Computed properties of SrZrRu2Si2 (P4mm)

SrZrRu2Si2 was derived from SrHfRu2Si2 (P4mm; itself made from LaFeSi by substitution) by replacing Hf by Zr.

PBE: plane-wave DFT (VASP), gave the structure
MACE-MPA-0: machine-learned potential, relaxed for itself

Computing times, on virtual CPUs of a shared server
Method | k-points | One run
PBE (VASP) | 9×9×5 | 83 s on 1 CPU
MACE-MPA-0 | n/a | under 1 s on 1 CPU
One run is the wall time to compute the 6-atom cell from scratch, at fixed geometry with those k-points, plus any analysis of its bands, orbitals and charges, which differs between methods.

The density of states is a broadened average over interpolated bands, and can be 20% or more from the value at the Fermi level itself.

The crystal is tetragonal (P4mm). Its primitive cell in extended XYZ format, in Å:
6
Lattice="4.155 0 0 0 -4.155 0 0 0 -7.1894" pbc="T T T"
Si 2.078 -2.078 -5.795
Si 0 0 -1.155
Sr 2.078 -2.078 -2.487
Ru 0 -2.078 -7.039
Ru 2.078 0 -7.039
Zr 0 0 -5.243

Property | Method and value
Formation energy (eV/atom) | PBE gives −0.552, MACE-MPA-0 gives −0.592
Volume per atom (Å³) | PBE gives 20.69, MACE-MPA-0 gives 20.37
Bulk modulus (GPa) | MACE-MPA-0 gives 93
Density of states at E_F (states/eV per atom) | PBE gives 0.79

It has no band gap in PBE, and the states at the Fermi level are mainly Ru d and Zr d.

At 0 K, MACE-MPA-0 finds no imaginary vibration in a supercell of 24 atoms.